Ta4NbTe4 (I4/m)

This crystal was derived from Nb5Te4 (I4/m) by replacing 80% of the Nb by Ta in an ordered pattern.

How was it computed?
Structure relaxed by PBEsol in a DFT program. Relaxed separately: the hybrid HSE06, the machine-learned potential MACE-MPA-0 and r2SCAN.

Computing times, on virtual CPUs of a shared AMD EPYC server
Method | k-points | One run
PBEsol | 9×9×9 | 81 s on 1 CPU
r2SCAN | 9×9×9 | 93 s on 1 CPU
HSE06 | 9×9×9 | 53 s on 16 CPUs
HSE12s | 9×9×9 | 54 s on 16 CPUs
MACE-MPA-0 | n/a | under 1 s on 1 CPU
One run is the wall time to compute the 9-atom cell from scratch, at fixed geometry with those k-points, plus any analysis of its bands, orbitals and charges, which differs between methods.

HSE06 tends to make a metal's bands too wide and its moments too large, so a GGA is often nearer to measurement. The density of states is a broadened average over interpolated bands, and can be 20% or more from the value at the Fermi level itself. A review of the runs doubts the volume per atom, density of states, bulk modulus, shear modulus and formation energy from r2SCAN, as this method may have relaxed the cell to another structure than the given one.

What does the calculation predict?
Property | PBEsol | HSE06 | MACE-MPA-0 | r2SCAN
Formation energy (eV/atom) | −0.211 | −0.290 | −0.201 | −0.246
Volume per atom (Å³) | 21.06 | 21.35 | 21.27 | 23.68
Bulk modulus (GPa) | 101 | n/a | n/a | 60
Density of states within 0.4 eV of E_F (states/eV per atom) | 0.59 | 0.43 | n/a | 0.42
Shear modulus (GPa) | 41 | n/a | n/a | 32
Debye temperature from elasticity (K) | 226 | n/a | n/a | 202

It has no band gap in PBEsol, and the states at the Fermi level are mainly Ta d. It has none in HSE06 or HSE12s either.

What is known of its stability?
At 0 K, PBEsol finds no imaginary vibration at the zone centre, though MACE-MPA-0 finds almost no stiffness against one strain.

Where are the atoms?
{"space_group": "I4/m (No. 87)", "abc_angstrom": [10.196, 10.196, 3.646], "angles": [90, 90, 90], "sites": [["Nb", "2a", 0, 0, 0], ["Ta", "8h", 0.3148, 0.3784, 0], ["Te", "8h", 0.0582, 0.2906, 0]]}